Relaxed structures: BaO

In BaO, a fraction x of the Ba atoms was replaced by Sr. Every composition used one cell of 12 atoms with 6 of these sites, and the atoms and the lattice relaxed.

BaO (P63/mmc), relaxed in mBEEF (VASP):
{"group": "P6_3/mmc", "cell": {"a": 3.802, "c": 6.617}, "sites": [["Ba", "2d", "1/3", "2/3", 0.75], ["O", "2a", 0, 0, 0]]}

Ba2SrO3 (Cmcm), relaxed in PBEsol (our DFT code):
{"group": "Cmcm", "cell": {"a": 11.102, "b": 6.337, "c": 6.395}, "sites": [["Ba", "8g", 0.1656, 0.168, 0.25], ["O", "4a", 0, 0, 0], ["O", "8e", 0.154, 0.5, 0], ["Sr", "4c", 0, 0.3371, 0.75]]}

Ba2SrO3 (Cmcm), relaxed in LDA (VASP):
{"group": "Cmcm", "cell": {"a": 10.998, "b": 6.265, "c": 6.334}, "sites": [["Ba", "8g", 0.1659, 0.1677, 0.25], ["O", "4a", 0, 0, 0], ["O", "8e", 0.154, 0.5, 0], ["Sr", "4c", 0, 0.3361, 0.75]]}

Ba2SrO3 (Cmcm), relaxed in r2SCAN+D3(BJ) (our DFT code):
{"group": "Cmcm", "cell": {"a": 11.166, "b": 6.368, "c": 6.441}, "sites": [["Ba", "8g", 0.1657, 0.1679, 0.25], ["O", "4a", 0, 0, 0], ["O", "8e", 0.1536, 0.5, 0], ["Sr", "4c", 0, 0.337, 0.75]]}

Ba2SrO3 (Cmcm), relaxed in mBEEF (VASP):
{"group": "Cmcm", "cell": {"a": 11.274, "b": 6.427, "c": 6.477}, "sites": [["Ba", "8g", 0.1648, 0.3304, 0.25], ["O", "4b", 0, 0.5, 0], ["O", "8e", 0.1544, 0, 0], ["Sr", "4c", 0, 0.163, 0.75]]}

BaSr2O3 (Cmcm), relaxed in PBEsol (our DFT code):
{"group": "Cmcm", "cell": {"a": 10.866, "b": 6.208, "c": 6.272}, "sites": [["Ba", "4c", 0, 0.1666, 0.25], ["O", "4b", 0, 0.5, 0], ["O", "8e", 0.179, 0, 0], ["Sr", "8g", 0.1681, 0.3341, 0.75]]}

BaSr2O3 (Cmcm), relaxed in LDA (VASP):
{"group": "Cmcm", "cell": {"a": 10.765, "b": 6.143, "c": 6.214}, "sites": [["Ba", "4c", 0, 0.1659, 0.25], ["O", "4b", 0, 0.5, 0], ["O", "8e", 0.1789, 0, 0], ["Sr", "8g", 0.1676, 0.3337, 0.75]]}

BaSr2O3 (Cmcm), relaxed in r2SCAN+D3(BJ) (our DFT code):
{"group": "Cmcm", "cell": {"a": 10.913, "b": 6.231, "c": 6.31}, "sites": [["Ba", "4c", 0, 0.1663, 0.25], ["O", "4b", 0, 0.5, 0], ["O", "8e", 0.1794, 0, 0], ["Sr", "8g", 0.168, 0.3341, 0.75]]}

BaSr2O3 (Cmcm), relaxed in mBEEF (VASP):
{"group": "Cmcm", "cell": {"a": 11.027, "b": 6.303, "c": 6.356}, "sites": [["Ba", "4c", 0, 0.1688, 0.25], ["O", "4b", 0, 0.5, 0], ["O", "8e", 0.1782, 0, 0], ["Sr", "8g", 0.1685, 0.3339, 0.75]]}

BaSr5O6 (P-62m), relaxed in PBEsol (our DFT code):
{"group": "P-62m", "cell": {"a": 6.17, "c": 6.217}, "sites": [["Ba", "1b", 0, 0, 0.5], ["O", "6i", 0, 0.3451, 0.2464], ["Sr", "2d", "1/3", "2/3", 0.5], ["Sr", "3f", 0, 0.6647, 0]]}

BaSr5O6 (P-62m), relaxed in LDA (VASP):
{"group": "P-62m", "cell": {"a": 6.111, "c": 6.162}, "sites": [["Ba", "1b", 0, 0, 0.5], ["O", "6i", 0, 0.3449, 0.2464], ["Sr", "2d", "1/3", "2/3", 0.5], ["Sr", "3f", 0, 0.6654, 0]]}

BaSr5O6 (P-62m), relaxed in r2SCAN+D3(BJ) (our DFT code):
{"group": "P-62m", "cell": {"a": 6.19, "c": 6.252}, "sites": [["Ba", "1a", 0, 0, 0], ["O", "6i", 0, 0.6545, 0.2538], ["Sr", "2c", "1/3", "2/3", 0], ["Sr", "3g", 0, 0.3351, 0.5]]}

BaSr5O6 (P-62m), relaxed in mBEEF (VASP):
{"group": "P-62m", "cell": {"a": 6.263, "c": 6.301}, "sites": [["Ba", "1a", 0, 0, 0], ["O", "6i", 0, 0.6558, 0.2532], ["Sr", "2c", "1/3", "2/3", 0], ["Sr", "3g", 0, 0.336, 0.5]]}

SrO (P63/mmc), relaxed in r2SCAN+D3(BJ) (our DFT code):
{"group": "P6_3/mmc", "cell": {"a": 3.531, "c": 6.186}, "sites": [["O", "2a", 0, 0, 0], ["Sr", "2c", "1/3", "2/3", 0.25]]}

SrO (P63/mmc), relaxed in mBEEF (VASP):
{"group": "P6_3/mmc", "cell": {"a": 3.576, "c": 6.24}, "sites": [["O", "2a", 0, 0, 0], ["Sr", "2d", "1/3", "2/3", 0.75]]}
